Relaxed structures: GeSi3O8

In GeSi3O8, every Ge atom was replaced by Ti, Zr, Hf or W. Each began in the structure of GeSi3O8, and the atoms and the lattice relaxed within its symmetry.

HfSi3O8 (C2/m), held on the lattice of GeSi3O8, relaxed in PBE (VASP):
{"group": "C2/m", "cell": {"a": 8.575, "b": 5.499, "c": 4.299, "beta": 90.49}, "sites": [["Hf", "2d", 0, 0.5, 0.5], ["O", "4i", 0.1539, 0.5, 0.1509], ["O", "4i", 0.1575, 0, 0.216], ["O", "8j", 0.1035, 0.2205, 0.7095], ["Si", "2c", 0, 0, 0.5], ["Si", "4e", 0.25, 0.25, 0]]}
